Relaxed structures: CrPS4

In CrPS4, a fraction x of the P atoms was replaced by As. Every composition used one cell of 12 atoms with 2 of these sites, and the atoms and the lattice relaxed.

CrPS4 (C2/m), spin-polarized, relaxed in r2SCAN+rVV10 (our DFT code):
{"group": "C2/m", "cell": {"a": 10.878, "b": 7.269, "c": 6.152, "beta": 92.09}, "sites": [["Cr", "4g", 0, 0.2547, 0], ["P", "4i", 0.2024, 0.5, 0.8359], ["S", "4i", 0.1065, 0, 0.1902], ["S", "4i", 0.1294, 0.5, 0.1456], ["S", "8j", 0.1342, 0.2665, 0.7014]]}

CrPS4 (C2/m), spin-polarized, relaxed in LDA (GPAW):
{"group": "C2/m", "cell": {"a": 10.725, "b": 7.07, "c": 5.91, "beta": 92.04}, "sites": [["Cr", "4g", 0, 0.2532, 0], ["P", "4i", 0.2051, 0.5, 0.8367], ["S", "4i", 0.1012, 0, 0.1969], ["S", "4i", 0.1269, 0.5, 0.1555], ["S", "8j", 0.1348, 0.2595, 0.6983]]}

CrPS4 (C2/m), spin-polarized, relaxed in SCAN+rVV10 (VASP):
{"group": "C2/m", "cell": {"a": 10.858, "b": 7.261, "c": 6.18, "beta": 91.95}, "sites": [["Cr", "4g", 0, 0.2544, 0], ["P", "4i", 0.2028, 0.5, 0.8391], ["S", "4i", 0.1067, 0, 0.1882], ["S", "4i", 0.1291, 0.5, 0.1453], ["S", "8j", 0.1353, 0.2674, 0.7051]]}

Cr2AsPS8 (Cm), spin-polarized, relaxed in rVV10 (our DFT code):
{"group": "Cm", "cell": {"a": 11.236, "b": 7.327, "c": 6.109, "beta": 91.49}, "sites": [["As", "2a", 0.4571, 0, 0.8331], ["Cr", "4b", 0.2495, 0.2466, 0.0028], ["P", "2a", 0.0435, 0, 0.1636], ["S", "2a", 0.1226, 0, 0.8515], ["S", "2a", 0.1582, 0.5, 0.7991], ["S", "2a", 0.3547, 0.5, 0.1967], ["S", "2a", 0.3692, 0, 0.1632], ["S", "4b", 0.1102, 0.2364, 0.2983], ["S", "4b", 0.3775, 0.2484, 0.6953]]}

Cr2AsPS8 (Cm), spin-polarized, relaxed in LDA (GPAW):
{"group": "Cm", "cell": {"a": 10.999, "b": 7.033, "c": 5.893, "beta": 91.15}, "sites": [["As", "2a", 0.4606, 0, 0.8385], ["Cr", "4b", 0.2498, 0.2475, 0.003], ["P", "2a", 0.0411, 0, 0.1593], ["S", "2a", 0.1254, 0, 0.8437], ["S", "2a", 0.1628, 0.5, 0.7938], ["S", "2a", 0.3511, 0.5, 0.1994], ["S", "2a", 0.3655, 0, 0.1701], ["S", "4b", 0.1081, 0.2437, 0.2966], ["S", "4b", 0.3787, 0.2551, 0.6979]]}

Cr2AsPS8 (Cm), spin-polarized, relaxed in SCAN+rVV10 (VASP):
{"group": "Cm", "cell": {"a": 11.071, "b": 7.262, "c": 6.155, "beta": 91.67}, "sites": [["As", "2a", 0.455, 0, 0.8373], ["Cr", "4b", 0.2494, 0.2461, 0.0029], ["P", "2a", 0.045, 0, 0.1601], ["S", "2a", 0.1216, 0, 0.8551], ["S", "2a", 0.1539, 0.5, 0.8041], ["S", "2a", 0.3576, 0.5, 0.1906], ["S", "2a", 0.3713, 0, 0.1604], ["S", "4b", 0.1104, 0.2341, 0.2936], ["S", "4b", 0.3778, 0.2458, 0.6997]]}

CrAsS4 (C2/m), spin-polarized, relaxed in rVV10 (our DFT code):
{"group": "C2/m", "cell": {"a": 11.527, "b": 7.289, "c": 6.086, "beta": 90.56}, "sites": [["As", "4i", 0.2111, 0.5, 0.84], ["Cr", "4g", 0, 0.252, 0], ["S", "4i", 0.0907, 0, 0.2054], ["S", "4i", 0.1154, 0.5, 0.1656], ["S", "8j", 0.1347, 0.2482, 0.7016]]}
